Relaxed structures: Y4CNS2

One point defect at a time was put into Y4CNS2: C vacancy; S-on-C antisite; N vacancy. The perfect cell has 32 atoms. Its lattice was held, and the atoms relaxed.

Y4CNS2 (P-3m1), relaxed in r2SCAN (VASP):
{"group": "P-3m1", "cell": {"a": 3.661, "c": 12.768}, "sites": [["C", "1a", 0, 0, 0], ["N", "1b", 0, 0, 0.5], ["S", "2d", "1/3", "2/3", 0.256], ["Y", "2d", "1/3", "2/3", 0.6025], ["Y", "2d", "1/3", "2/3", 0.8956]]}

Y4CNS2 (P-3m1), relaxed in PBEsol (VASP):
{"group": "P-3m1", "cell": {"a": 3.619, "c": 12.652}, "sites": [["C", "1a", 0, 0, 0], ["N", "1b", 0, 0, 0.5], ["S", "2d", "1/3", "2/3", 0.2555], ["Y", "2d", "1/3", "2/3", 0.6027], ["Y", "2d", "1/3", "2/3", 0.8951]]}

A neutral C vacancy in Y4CNS2 (P-3m1), 32-atom cell, relaxed in r2SCAN (VASP):
{"group": "P-3m1", "cell": {"a": 7.322, "c": 12.768}, "sites": [["C", "3e", 0, 0.5, 0], ["N", "1b", 0, 0, 0.5], ["N", "3f", 0, 0.5, 0.5], ["S", "2d", "1/3", "2/3", 0.2554], ["S", "6i", 0.1653, 0.3307, 0.745], ["Y", "2d", "1/3", "2/3", 0.6028], ["Y", "2d", "1/3", "2/3", 0.8949], ["Y", "6i", 0.1661, 0.3321, 0.3982], ["Y", "6i", 0.1732, 0.3464, 0.1074]]}

A neutral C vacancy in Y4CNS2 (P-3m1), 32-atom cell, relaxed in PBEsol (VASP):
{"group": "P-3m1", "cell": {"a": 7.238, "c": 12.652}, "sites": [["C", "3e", 0, 0.5, 0], ["N", "1b", 0, 0, 0.5], ["N", "3f", 0, 0.5, 0.5], ["S", "2d", "1/3", "2/3", 0.2548], ["S", "6i", 0.1653, 0.3307, 0.7456], ["Y", "2d", "1/3", "2/3", 0.603], ["Y", "2d", "1/3", "2/3", 0.894], ["Y", "6i", 0.1661, 0.3322, 0.398], ["Y", "6i", 0.1727, 0.3455, 0.1075]]}

A neutral S-on-C antisite in Y4CNS2 (P-3m1), 32-atom cell, relaxed in r2SCAN (VASP):
{"group": "P-3m1", "cell": {"a": 7.322, "c": 12.768}, "sites": [["C", "3e", 0, 0.5, 0], ["N", "1b", 0, 0, 0.5], ["N", "3f", 0, 0.5, 0.5], ["S", "1a", 0, 0, 0], ["S", "2d", "1/3", "2/3", 0.2596], ["S", "6i", 0.1662, 0.3323, 0.7442], ["Y", "2d", "1/3", "2/3", 0.6024], ["Y", "2d", "1/3", "2/3", 0.8952], ["Y", "6i", 0.1659, 0.3319, 0.3986], ["Y", "6i", 0.1762, 0.3524, 0.1097]]}

A neutral S-on-C antisite in Y4CNS2 (P-3m1), 32-atom cell, relaxed in PBEsol (VASP):
{"group": "P-3m1", "cell": {"a": 7.238, "c": 12.652}, "sites": [["C", "3e", 0, 0.5, 0], ["N", "1b", 0, 0, 0.5], ["N", "3f", 0, 0.5, 0.5], ["S", "1a", 0, 0, 0], ["S", "2d", "1/3", "2/3", 0.2593], ["S", "6i", 0.1662, 0.3323, 0.7447], ["Y", "2d", "1/3", "2/3", 0.6026], ["Y", "2d", "1/3", "2/3", 0.8947], ["Y", "6i", 0.1659, 0.3319, 0.3985], ["Y", "6i", 0.1758, 0.3515, 0.1101]]}

A neutral N vacancy in Y4CNS2 (P-3m1), 32-atom cell, relaxed in r2SCAN (VASP):
{"group": "P-3m1", "cell": {"a": 7.322, "c": 12.768}, "sites": [["C", "1a", 0, 0, 0], ["C", "3e", 0, 0.5, 0], ["N", "3f", 0, 0.5, 0.5], ["S", "2d", "1/3", "2/3", 0.2541], ["S", "6i", 0.1657, 0.3314, 0.7446], ["Y", "2d", "1/3", "2/3", 0.6008], ["Y", "2d", "1/3", "2/3", 0.8948], ["Y", "6i", 0.1662, 0.3324, 0.1042], ["Y", "6i", 0.1736, 0.3471, 0.395]]}

A neutral N vacancy in Y4CNS2 (P-3m1), 32-atom cell, relaxed in PBEsol (VASP):
{"group": "P-3m1", "cell": {"a": 7.238, "c": 12.652}, "sites": [["C", "1a", 0, 0, 0], ["C", "3e", 0, 0.5, 0], ["N", "3f", 0, 0.5, 0.5], ["S", "2d", "1/3", "2/3", 0.2541], ["S", "6i", 0.1655, 0.331, 0.7448], ["Y", "2d", "1/3", "2/3", 0.6015], ["Y", "2d", "1/3", "2/3", 0.8944], ["Y", "6i", 0.1662, 0.3323, 0.1047], ["Y", "6i", 0.1734, 0.3468, 0.3949]]}
